InGa5NPAs4 (Pmm2)

InGa5NPAs4 was derived from In6NPSb4 (Pmm2; itself made from InSb by substitution) by replacing 83.3% of the In by Ga in an ordered pattern, then replacing Sb by As.

We optimised the atoms and lattice with plane-wave r2SCAN in our DFT code, keeping the symmetry. For comparison we relaxed it with the hybrid HSE06 (our DFT code) and PBEsol (our DFT code).

Computing times, on virtual CPUs of a shared AMD EPYC server
Method | k-points | One run
r2SCAN (our DFT code) | 7×3×5 | 2.1 min on 1 CPU
PBEsol (our DFT code) | 7×3×5 | 81 s on 1 CPU
r2SCAN+D3(BJ) (VASP) | 7×3×5 | not given
HSE06 (our DFT code) | 7×3×5 | 1.8 min on 6 CPUs
One run is the wall time to compute the 12-atom cell from scratch, at fixed geometry with those k-points, plus any analysis of its bands, orbitals and charges, which differs between methods.

The formation energy's elemental references include orthorhombic P.

The crystal is orthorhombic (Pmm2). Its primitive cell in extended XYZ format, in Å:
12
Lattice="3.9136 0 0 0 11.6537 0 0 0 5.4983" pbc="T T T"
N 1.957 5.827 1.584
P 0 0 4.052
Ga 0 9.75 5.396
Ga 1.957 0 2.725
Ga 0 1.904 5.396
Ga 1.957 4.178 2.658
Ga 1.957 7.476 2.658
In 0 5.827 0.419
As 1.957 9.612 1.334
As 1.957 2.041 1.334
As 0 3.945 4.091
As 0 7.709 4.091

Band gap (eV): r2SCAN gives 0.24, HSE06 gives 0.55, PBEsol gives 0.00
Formation energy (eV/atom): r2SCAN gives −0.391, HSE06 gives −0.363, PBEsol gives −0.264
Volume per atom (Å³): r2SCAN gives 20.90, HSE06 gives 21.00, PBEsol gives 20.79
Bulk modulus (GPa): PBEsol gives 79

The r2SCAN gap is so narrow that the bands may be crossed or inverted.

At 0 K, r2SCAN finds no imaginary vibration at the zone centre.